Relaxed structures: CdZn3S2Se2

In CdZn3S2Se2, every Cd atom was replaced by Mg or Hg. Each began in the structure of CdZn3S2Se2, and the atoms and the lattice relaxed within its symmetry.

CdZn3S2Se2 (P3m1), relaxed in r2SCAN (our DFT code):
{"group": "P3m1", "cell": {"a": 3.986, "c": 13.111}, "sites": [["Cd", "1a", 0, 0, 0.7435], ["S", "1b", "1/3", "2/3", 0.6682], ["S", "1c", "2/3", "1/3", 0.4381], ["Se", "1a", 0, 0, 0.945], ["Se", "1b", "1/3", "2/3", 0.1954], ["Zn", "1b", "1/3", "2/3", 0.009], ["Zn", "1b", "1/3", "2/3", 0.4908], ["Zn", "1c", "2/3", "1/3", 0.2601]]}

CdZn3S2Se2 (P3m1), relaxed in PBEsol (our DFT code):
{"group": "P3m1", "cell": {"a": 3.96, "c": 13.018}, "sites": [["Cd", "1a", 0, 0, 0.7433], ["S", "1b", "1/3", "2/3", 0.6686], ["S", "1c", "2/3", "1/3", 0.4386], ["Se", "1a", 0, 0, 0.9445], ["Se", "1b", "1/3", "2/3", 0.1953], ["Zn", "1b", "1/3", "2/3", 0.0086], ["Zn", "1b", "1/3", "2/3", 0.4908], ["Zn", "1c", "2/3", "1/3", 0.2603]]}

CdZn3S2Se2 (P3m1), relaxed in AM05+U (VASP):
{"group": "P3m1", "cell": {"a": 3.954, "c": 12.982}, "sites": [["Cd", "1a", 0, 0, 0.7435], ["S", "1b", "1/3", "2/3", 0.667], ["S", "1c", "2/3", "1/3", 0.4381], ["Se", "1a", 0, 0, 0.9458], ["Se", "1b", "1/3", "2/3", 0.1959], ["Zn", "1b", "1/3", "2/3", 0.0092], ["Zn", "1b", "1/3", "2/3", 0.49], ["Zn", "1c", "2/3", "1/3", 0.2605]]}

CdZn3S2Se2 (P3m1), relaxed in LAK (VASP):
{"group": "P3m1", "cell": {"a": 4.049, "c": 13.291}, "sites": [["Cd", "1a", 0, 0, 0.7432], ["S", "1b", "1/3", "2/3", 0.6677], ["S", "1c", "2/3", "1/3", 0.4379], ["Se", "1a", 0, 0, 0.9458], ["Se", "1b", "1/3", "2/3", 0.196], ["Zn", "1b", "1/3", "2/3", 0.0095], ["Zn", "1b", "1/3", "2/3", 0.4901], ["Zn", "1c", "2/3", "1/3", 0.2599]]}

MgZn3S2Se2 (P3m1), relaxed in r2SCAN (our DFT code):
{"group": "P3m1", "cell": {"a": 3.955, "c": 12.961}, "sites": [["Mg", "1a", 0, 0, 0.7394], ["S", "1b", "1/3", "2/3", 0.6759], ["S", "1c", "2/3", "1/3", 0.4408], ["Se", "1a", 0, 0, 0.9388], ["Se", "1b", "1/3", "2/3", 0.1942], ["Zn", "1b", "1/3", "2/3", 0.0054], ["Zn", "1b", "1/3", "2/3", 0.4953], ["Zn", "1c", "2/3", "1/3", 0.2603]]}

MgZn3S2Se2 (P3m1), relaxed in PBEsol (our DFT code):
{"group": "P3m1", "cell": {"a": 3.934, "c": 12.907}, "sites": [["Mg", "1a", 0, 0, 0.7395], ["S", "1b", "1/3", "2/3", 0.6748], ["S", "1c", "2/3", "1/3", 0.4406], ["Se", "1a", 0, 0, 0.9395], ["Se", "1b", "1/3", "2/3", 0.1944], ["Zn", "1b", "1/3", "2/3", 0.006], ["Zn", "1b", "1/3", "2/3", 0.4946], ["Zn", "1c", "2/3", "1/3", 0.2605]]}

MgZn3S2Se2 (P3m1), relaxed in AM05+U (VASP):
{"group": "P3m1", "cell": {"a": 3.925, "c": 12.867}, "sites": [["Mg", "1a", 0, 0, 0.7396], ["S", "1b", "1/3", "2/3", 0.6734], ["S", "1c", "2/3", "1/3", 0.4403], ["Se", "1a", 0, 0, 0.9406], ["Se", "1b", "1/3", "2/3", 0.1949], ["Zn", "1b", "1/3", "2/3", 0.0065], ["Zn", "1b", "1/3", "2/3", 0.4939], ["Zn", "1c", "2/3", "1/3", 0.2607]]}

HgZn3S2Se2 (P3m1), relaxed in r2SCAN (our DFT code):
{"group": "P3m1", "cell": {"a": 3.992, "c": 13.143}, "sites": [["Hg", "1a", 0, 0, 0.746], ["S", "1b", "1/3", "2/3", 0.6661], ["S", "1c", "2/3", "1/3", 0.4373], ["Se", "1a", 0, 0, 0.9464], ["Se", "1b", "1/3", "2/3", 0.1952], ["Zn", "1b", "1/3", "2/3", 0.0093], ["Zn", "1b", "1/3", "2/3", 0.4897], ["Zn", "1c", "2/3", "1/3", 0.2599]]}

HgZn3S2Se2 (P3m1), relaxed in PBEsol (our DFT code):
{"group": "P3m1", "cell": {"a": 3.969, "c": 13.042}, "sites": [["Hg", "1a", 0, 0, 0.7452], ["S", "1b", "1/3", "2/3", 0.6667], ["S", "1c", "2/3", "1/3", 0.438], ["Se", "1a", 0, 0, 0.9459], ["Se", "1b", "1/3", "2/3", 0.1954], ["Zn", "1b", "1/3", "2/3", 0.0089], ["Zn", "1b", "1/3", "2/3", 0.4898], ["Zn", "1c", "2/3", "1/3", 0.2601]]}

HgZn3S2Se2 (P3m1), relaxed in AM05+U (VASP):
{"group": "P3m1", "cell": {"a": 3.964, "c": 13.004}, "sites": [["Hg", "1a", 0, 0, 0.7454], ["S", "1b", "1/3", "2/3", 0.6653], ["S", "1c", "2/3", "1/3", 0.4375], ["Se", "1a", 0, 0, 0.9472], ["Se", "1b", "1/3", "2/3", 0.1959], ["Zn", "1b", "1/3", "2/3", 0.0095], ["Zn", "1b", "1/3", "2/3", 0.489], ["Zn", "1c", "2/3", "1/3", 0.2603]]}

HgZn3S2Se2 (P3m1), relaxed in LAK (VASP):
{"group": "P3m1", "cell": {"a": 4.051, "c": 13.35}, "sites": [["Hg", "1a", 0, 0, 0.7464], ["S", "1b", "1/3", "2/3", 0.6653], ["S", "1c", "2/3", "1/3", 0.4366], ["Se", "1a", 0, 0, 0.9472], ["Se", "1b", "1/3", "2/3", 0.1953], ["Zn", "1b", "1/3", "2/3", 0.0098], ["Zn", "1b", "1/3", "2/3", 0.4898], ["Zn", "1c", "2/3", "1/3", 0.2596]]}

MgZn3S2Se2 (P3m1), held on the lattice of CdZn3S2Se2, relaxed in r2SCAN (our DFT code):
{"group": "P3m1", "cell": {"a": 3.986, "c": 13.112}, "sites": [["Mg", "1a", 0, 0, 0.7393], ["S", "1b", "1/3", "2/3", 0.6756], ["S", "1c", "2/3", "1/3", 0.4404], ["Se", "1a", 0, 0, 0.939], ["Se", "1b", "1/3", "2/3", 0.1942], ["Zn", "1b", "1/3", "2/3", 0.0057], ["Zn", "1b", "1/3", "2/3", 0.4954], ["Zn", "1c", "2/3", "1/3", 0.2604]]}

MgZn3S2Se2 (P3m1), held on the lattice of CdZn3S2Se2, relaxed in PBEsol (our DFT code):
{"group": "P3m1", "cell": {"a": 3.96, "c": 13.018}, "sites": [["Mg", "1a", 0, 0, 0.7394], ["S", "1b", "1/3", "2/3", 0.6745], ["S", "1c", "2/3", "1/3", 0.4404], ["Se", "1a", 0, 0, 0.9397], ["Se", "1b", "1/3", "2/3", 0.1945], ["Zn", "1b", "1/3", "2/3", 0.0062], ["Zn", "1b", "1/3", "2/3", 0.4947], ["Zn", "1c", "2/3", "1/3", 0.2606]]}

MgZn3S2Se2 (P3m1), held on the lattice of CdZn3S2Se2, relaxed in AM05+U (VASP):
{"group": "P3m1", "cell": {"a": 3.954, "c": 12.981}, "sites": [["Mg", "1a", 0, 0, 0.7394], ["S", "1b", "1/3", "2/3", 0.6733], ["S", "1c", "2/3", "1/3", 0.4401], ["Se", "1a", 0, 0, 0.9407], ["Se", "1b", "1/3", "2/3", 0.195], ["Zn", "1b", "1/3", "2/3", 0.0067], ["Zn", "1b", "1/3", "2/3", 0.4941], ["Zn", "1c", "2/3", "1/3", 0.2608]]}
